Relaxed structures: BP

In BP, every P atom was replaced by N or As. Each began in the structure of BP, and the atoms and the lattice relaxed within its symmetry.

BAs (P63mc), held on the lattice of BP, relaxed in PBEsol (VASP):
{"group": "P6_3mc", "cell": {"a": 3.18, "c": 5.275}, "sites": [["As", "2b", "1/3", "2/3", 0.374], ["B", "2b", "1/3", "2/3", 0.001]]}
